Relaxed structures: PtPd3Ge4

One point defect at a time was put into PtPd3Ge4: Ge-on-Pt antisite; H interstitial. The perfect cell has 32 atoms. Its lattice was held, and the atoms relaxed.

PtPd3Ge4 (Pm), relaxed in PBE:
{"group": "Pm", "cell": {"a": 5.812, "b": 3.659, "c": 6.272, "beta": 90.06}, "sites": [["Ge", "1a", 0.1874, 0, 0.4176], ["Ge", "1a", 0.6864, 0, 0.082], ["Ge", "1b", 0.3105, 0.5, 0.9168], ["Ge", "1b", 0.8156, 0.5, 0.583], ["Pd", "1a", 0.5037, 0, 0.6892], ["Pd", "1b", 0.4974, 0.5, 0.3084], ["Pd", "1b", 0.9968, 0.5, 0.1938], ["Pt", "1a", 0.0022, 0, 0.8091]]}

A neutral Ge-on-Pt antisite in PtPd3Ge4 (Pm), 32-atom cell, relaxed in PBE:
32
Lattice="0 -6.2765 -5.801 0 -6.2678 5.8227 -7.3177 0.0043 5.8118" pbc="T T T"
Pd 0 -8.184 -2.859
Ge 0 -5.682 -1.931
Ge -3.653 -5.774 -1.795
Ge -1.854 -8.94 -1.026
Pt -3.668 -7.469 0.049
Ge 0 -7.472 0.035
Pd -5.481 -5.082 -0.027
Pd -1.809 -5.046 -0.018
Pt 0 -1.201 -0.008
Ge -3.674 -9.913 1.083
Ge -3.644 -3.641 1.072
Ge 0 -3.624 1.084
Ge 0 -10.047 1.173
Ge -5.5 -6.782 1.813
Ge -1.818 -0.51 1.803
Ge -1.943 -6.767 1.893
Pd -5.506 -10.611 2.887
Pd -1.9 -10.581 2.901
Pd 0 -8.188 2.881
Pd -5.417 -4.308 2.89
Pd -1.811 -4.339 2.876
Pd -3.735 -8.244 2.971
Pd -3.582 -1.972 2.96
Ge -3.665 -5.77 4.017
Ge 0 -5.765 3.978
Ge -1.839 -8.868 4.735
Ge -5.479 -2.596 4.724
Ge -5.464 -8.936 4.785
Pd -1.837 -5.078 5.785
Pd -5.509 -5.042 5.793
Pt -3.65 -7.465 5.861
Ge -5.374 -6.763 7.705

A neutral H interstitial in PtPd3Ge4 (Pm), 32-atom cell, relaxed in PBE:
33
Lattice="0 -6.2765 -5.801 0 -6.2678 5.8227 -7.3177 0.0043 5.8118" pbc="T T T"
Ge -3.659 -5.819 -1.746
Ge -1.802 -8.874 -1.031
Pd -5.486 -5.048 0.034
Pd -1.832 -5.048 0.034
Pt -3.659 -7.479 0.094
Pt -0.017 -7.451 0.087
Ge -3.659 -9.906 0.969
Ge -3.659 -3.65 1.14
Ge -0.004 -3.645 1.151
Ge -5.49 -6.774 1.869
Ge -1.828 -6.774 1.869
Ge -1.834 -0.524 1.855
Pd -5.484 -4.332 2.947
Pd -1.834 -4.332 2.947
Pd -5.498 -10.614 2.977
Pd -1.82 -10.614 2.977
Pd -7.305 -8.21 2.994
Pd -3.659 -8.237 2.964
Pd -0.012 -8.21 2.994
Pd -3.659 -1.959 2.986
H -3.659 -10.015 3.062
Ge -7.313 -5.755 4.045
Ge -3.659 -5.759 4.044
Ge -0.004 -5.755 4.045
Ge -5.516 -8.872 4.839
Ge -1.801 -8.872 4.839
Ge -5.516 -2.598 4.77
Pt -3.659 -7.469 5.87
Pd -5.522 -5.058 5.851
Pd -1.796 -5.058 5.851
Pt -7.301 -1.175 5.888
Ge -7.314 -9.913 6.974
Ge -5.484 -6.792 7.678
